Relaxed structures: Zr3GeO8

A uniaxial stress strained Zr3GeO8 along [001]. Positive strain is tensile. The atoms and the rest of the lattice relaxed, so that the only stress is the imposed one.

Zr3GeO8 (I-42m), -1.6% uniaxial strain along [001], relaxed in HSE06 (VASP):
{"group": "I-42m", "cell": {"a": 5.019, "c": 10.288}, "sites": [["Ge", "2b", 0, 0, 0.5], ["O", "8i", 0.1965, 0.1965, 0.8415], ["O", "8i", 0.2124, 0.2124, 0.5902], ["Zr", "2a", 0, 0, 0], ["Zr", "4d", 0, 0.5, 0.25]]}

Zr3GeO8 (I-42m), -1.6% uniaxial strain along [001], relaxed in PBEsol (GPAW):
{"group": "I-42m", "cell": {"a": 5.01, "c": 10.242}, "sites": [["Ge", "2b", 0, 0, 0.5], ["O", "8i", 0.1988, 0.1988, 0.8425], ["O", "8i", 0.2155, 0.2155, 0.5922], ["Zr", "2a", 0, 0, 0], ["Zr", "4d", 0, 0.5, 0.25]]}

Zr3GeO8 (I-42m), -1.6% uniaxial strain along [001], relaxed in r2SCAN (VASP):
{"group": "I-42m", "cell": {"a": 5.036, "c": 10.326}, "sites": [["Ge", "2b", 0, 0, 0.5], ["O", "8i", 0.1966, 0.1966, 0.8414], ["O", "8i", 0.2128, 0.2128, 0.5902], ["Zr", "2a", 0, 0, 0], ["Zr", "4d", 0, 0.5, 0.25]]}

Zr3GeO8 (I-42m), -0.8% uniaxial strain along [001], relaxed in HSE06 (VASP):
{"group": "I-42m", "cell": {"a": 5.011, "c": 10.372}, "sites": [["Ge", "2b", 0, 0, 0.5], ["O", "8i", 0.1963, 0.1963, 0.841], ["O", "8i", 0.2128, 0.2128, 0.5896], ["Zr", "2a", 0, 0, 0], ["Zr", "4d", 0, 0.5, 0.25]]}

Zr3GeO8 (I-42m), -0.8% uniaxial strain along [001], relaxed in PBEsol (GPAW):
{"group": "I-42m", "cell": {"a": 5.002, "c": 10.326}, "sites": [["Ge", "2b", 0, 0, 0.5], ["O", "8i", 0.1986, 0.1986, 0.842], ["O", "8i", 0.2158, 0.2158, 0.5916], ["Zr", "2a", 0, 0, 0], ["Zr", "4d", 0, 0.5, 0.25]]}

Zr3GeO8 (I-42m), -0.8% uniaxial strain along [001], relaxed in r2SCAN (VASP):
{"group": "I-42m", "cell": {"a": 5.027, "c": 10.41}, "sites": [["Ge", "2b", 0, 0, 0.5], ["O", "8i", 0.1964, 0.1964, 0.8409], ["O", "8i", 0.2132, 0.2132, 0.5896], ["Zr", "2a", 0, 0, 0], ["Zr", "4d", 0, 0.5, 0.25]]}

Zr3GeO8 (I-42m), +0.8% uniaxial strain along [001], relaxed in HSE06 (VASP):
{"group": "I-42m", "cell": {"a": 4.995, "c": 10.539}, "sites": [["Ge", "2b", 0, 0, 0.5], ["O", "8i", 0.1962, 0.1962, 0.8399], ["O", "8i", 0.2135, 0.2135, 0.5882], ["Zr", "2a", 0, 0, 0], ["Zr", "4d", 0, 0.5, 0.25]]}

Zr3GeO8 (I-42m), +0.8% uniaxial strain along [001], relaxed in PBEsol (GPAW):
{"group": "I-42m", "cell": {"a": 4.986, "c": 10.492}, "sites": [["Ge", "2b", 0, 0, 0.5], ["O", "8i", 0.1983, 0.1983, 0.8409], ["O", "8i", 0.2165, 0.2165, 0.5903], ["Zr", "2a", 0, 0, 0], ["Zr", "4d", 0, 0.5, 0.25]]}

Zr3GeO8 (I-42m), +0.8% uniaxial strain along [001], relaxed in r2SCAN (VASP):
{"group": "I-42m", "cell": {"a": 5.011, "c": 10.578}, "sites": [["Ge", "2b", 0, 0, 0.5], ["O", "8i", 0.1962, 0.1962, 0.8399], ["O", "8i", 0.2139, 0.2139, 0.5883], ["Zr", "2a", 0, 0, 0], ["Zr", "4d", 0, 0.5, 0.25]]}

Zr3GeO8 (I-42m), +1.6% uniaxial strain along [001], relaxed in HSE06 (VASP):
{"group": "I-42m", "cell": {"a": 4.988, "c": 10.623}, "sites": [["Ge", "2b", 0, 0, 0.5], ["O", "8i", 0.1961, 0.1961, 0.8393], ["O", "8i", 0.214, 0.214, 0.5875], ["Zr", "2a", 0, 0, 0], ["Zr", "4d", 0, 0.5, 0.25]]}

Zr3GeO8 (I-42m), +1.6% uniaxial strain along [001], relaxed in PBEsol (GPAW):
{"group": "I-42m", "cell": {"a": 4.978, "c": 10.575}, "sites": [["Ge", "2b", 0, 0, 0.5], ["O", "8i", 0.1982, 0.1982, 0.8404], ["O", "8i", 0.2168, 0.2168, 0.5896], ["Zr", "2a", 0, 0, 0], ["Zr", "4d", 0, 0.5, 0.25]]}

Zr3GeO8 (I-42m), +1.6% uniaxial strain along [001], relaxed in r2SCAN (VASP):
{"group": "I-42m", "cell": {"a": 5.004, "c": 10.662}, "sites": [["Ge", "2b", 0, 0, 0.5], ["O", "8i", 0.1962, 0.1962, 0.8394], ["O", "8i", 0.2143, 0.2143, 0.5876], ["Zr", "2a", 0, 0, 0], ["Zr", "4d", 0, 0.5, 0.25]]}

Zr3GeO8 (I-42m), +1.6% uniaxial strain along [001], other dimensions held, relaxed in HSE06 (VASP):
{"group": "I-42m", "cell": {"a": 5.003, "c": 10.623}, "sites": [["Ge", "2b", 0, 0, 0.5], ["O", "8i", 0.1958, 0.1958, 0.8391], ["O", "8i", 0.2139, 0.2139, 0.5873], ["Zr", "2a", 0, 0, 0], ["Zr", "4d", 0, 0.5, 0.25]]}

Zr3GeO8 (I-42m), +1.6% uniaxial strain along [001], other dimensions held, relaxed in PBEsol (GPAW):
{"group": "I-42m", "cell": {"a": 4.994, "c": 10.575}, "sites": [["Ge", "2b", 0, 0, 0.5], ["O", "8i", 0.1978, 0.1978, 0.8401], ["O", "8i", 0.2167, 0.2167, 0.5894], ["Zr", "2a", 0, 0, 0], ["Zr", "4d", 0, 0.5, 0.25]]}

Zr3GeO8 (I-42m), +1.6% uniaxial strain along [001], other dimensions held, relaxed in r2SCAN (VASP):
{"group": "I-42m", "cell": {"a": 5.019, "c": 10.662}, "sites": [["Ge", "2b", 0, 0, 0.5], ["O", "8i", 0.1959, 0.1959, 0.8391], ["O", "8i", 0.2142, 0.2142, 0.5875], ["Zr", "2a", 0, 0, 0], ["Zr", "4d", 0, 0.5, 0.25]]}
